Relaxed structures: InGaAl2Sb4

The amount of Te in InGaAl2Sb4 was varied, by putting it in place of one Sb atom (next to 3 Al and 1 In) in cells of 32, 16 and 8 atoms. In each cell the atoms and the lattice relaxed.

Te substituting for Sb (next to 3 Al and 1 In) in InGaAl2Sb4 (Cm), 6.25% Te, relaxed in r2SCAN (VASP):
32
Lattice="-7.3888 -6.6304 -0.01 -6.0517 2.2179 -7.5794 8.7496 -2.2284 -7.5676" pbc="T T T"
Sb -4.158 -4.415 -13.749
In -1.355 -4.429 -13.269
Sb -0.605 -2.222 -11.725
Al -5.356 -4.415 -11.33
Al 2.025 -2.207 -11.308
Sb -4.648 -6.619 -9.933
Sb 2.744 -4.418 -9.922
Sb -4.661 -2.209 -9.926
Ga -1.991 -6.668 -9.485
Ga -9.403 -4.418 -9.488
Ga -2.003 -2.207 -9.482
Sb -1.284 -4.435 -8.198
Sb 6.111 -2.241 -8.15
Sb -8.711 -2.222 -8.147
Sb -1.314 0.006 -8.149
Al 1.325 -4.423 -7.612
Al -6.103 -2.136 -7.649
Al 1.298 -0.053 -7.646
Te -5.5 -4.409 -6.17
Sb 1.897 -2.212 -6.158
Sb -5.507 0.02 -6.156
In -2.531 -4.447 -5.692
In 4.71 -2.245 -5.715
In -2.698 -0.015 -5.704
Sb -9.357 -4.425 -4.177
Sb -1.941 -6.686 -4.142
Sb -1.948 -2.205 -4.137
Al -6.754 -4.409 -3.684
Al 0.686 -2.213 -3.741
Sb -6.002 -6.633 -2.362
Ga -3.351 -2.225 -1.895
Al -7.415 -6.619 -0.044

Te substituting for Sb (next to 3 Al and 1 In) in InGaAl2Sb4 (Cm), 6.25% Te, relaxed in PBEsol (VASP):
32
Lattice="-7.3353 -6.6139 -0.006 -6.0009 2.2091 -7.5672 8.6921 -2.2248 -7.5697" pbc="T T T"
Sb -4.118 -4.41 -13.742
In -1.336 -4.42 -13.252
Sb -0.598 -2.219 -11.711
Al -5.302 -4.407 -11.326
Al 2.03 -2.205 -11.305
Sb -4.602 -6.605 -9.932
Sb 2.734 -4.41 -9.921
Sb -4.616 -2.209 -9.922
Ga -1.967 -6.654 -9.475
Ga -9.33 -4.409 -9.466
Ga -1.98 -2.201 -9.47
Sb -1.282 -4.426 -8.188
Sb -8.65 -2.221 -8.126
Sb 6.063 -2.236 -8.146
Sb -1.303 0.005 -8.136
Al 1.328 -4.414 -7.613
Al -6.038 -2.138 -7.641
Al 1.31 -0.053 -7.644
Te -5.444 -4.403 -6.166
Sb 1.886 -2.211 -6.158
Sb -5.461 0.016 -6.15
In -2.512 -4.436 -5.681
In 4.679 -2.241 -5.712
In -2.672 -0.014 -5.694
Sb -9.292 -4.414 -4.164
Sb -1.938 -6.671 -4.135
Sb -1.947 -2.2 -4.128
Al -6.685 -4.4 -3.685
Al 0.687 -2.211 -3.744
Sb -5.958 -6.622 -2.361
Ga -3.327 -2.221 -1.881
Al -7.352 -6.604 -0.045

Te substituting for Sb (next to 3 Al and 1 In) in InGaAl2Sb4 (Cm), 12.5% Te, relaxed in r2SCAN (VASP):
16
Lattice="-7.3435 2.262 -0.0005 -0.0178 8.9888 -0.0138 1.3573 -4.4854 -7.5824" pbc="T T T"
Te -5.476 0.028 -6.203
Sb -5.466 4.519 -6.189
In -2.542 0.003 -5.662
In -2.668 4.501 -5.716
Sb -1.96 2.283 -4.155
Sb -1.97 6.723 -4.153
Al -6.663 4.515 -3.76
Al -6.689 9.003 -3.699
Sb -5.963 2.277 -2.381
Sb -5.97 6.753 -2.383
Ga -3.321 2.245 -1.887
Ga -3.323 6.759 -1.866
Sb -2.668 4.493 -0.605
Sb -2.661 9.011 -0.592
Al -0.053 4.56 -0.084
Al -0.046 8.924 -0.088

Te substituting for Sb (next to 3 Al and 1 In) in InGaAl2Sb4 (Cm), 12.5% Te, relaxed in PBEsol (VASP):
16
Lattice="-7.3109 2.2549 0.0009 -0.0189 8.9568 -0.0127 1.353 -4.4704 -7.5549" pbc="T T T"
Te -5.447 0.028 -6.181
Sb -5.438 4.502 -6.162
In -2.655 4.484 -5.694
In -2.538 0.004 -5.639
Sb -1.957 2.276 -4.137
Sb -1.966 6.698 -4.139
Al -6.632 4.499 -3.744
Al -6.657 8.973 -3.686
Sb -5.933 2.27 -2.373
Sb -5.938 6.728 -2.374
Ga -3.308 2.237 -1.875
Ga -3.306 6.734 -1.857
Sb -2.663 4.477 -0.6
Sb -2.653 8.979 -0.588
Al -0.051 4.543 -0.083
Al -0.042 8.893 -0.087

Te substituting for Sb (next to 3 Al and 1 In) in InGaAl2Sb4 (Cm), 25% Te, relaxed in r2SCAN (VASP):
8
Lattice="0 -4.4976 0 -7.4161 2.2488 -0.0362 1.322 0 -7.5919" pbc="T T T"
Te -5.557 0 -6.237
In -2.601 0 -5.7
Sb -1.989 -2.249 -4.15
Al 0.621 -2.249 -3.686
Sb -6.038 -2.249 -2.419
Ga -3.369 -2.249 -1.883
Sb -2.661 0 -0.616
Al -0.065 0 -0.11

Te substituting for Sb (next to 3 Al and 1 In) in InGaAl2Sb4 (Cm), 25% Te, relaxed in PBEsol (VASP):
8
Lattice="0 -4.4839 0 -7.3753 2.2419 -0.034 1.3168 0 -7.5573" pbc="T T T"
Te -5.517 0 -6.204
In -2.592 0 -5.674
Sb -1.987 -2.242 -4.132
Al 0.62 -2.242 -3.672
Sb -5.998 -2.242 -2.41
Ga -3.351 -2.242 -1.869
Sb -2.651 0 -0.612
Al -0.058 0 -0.107
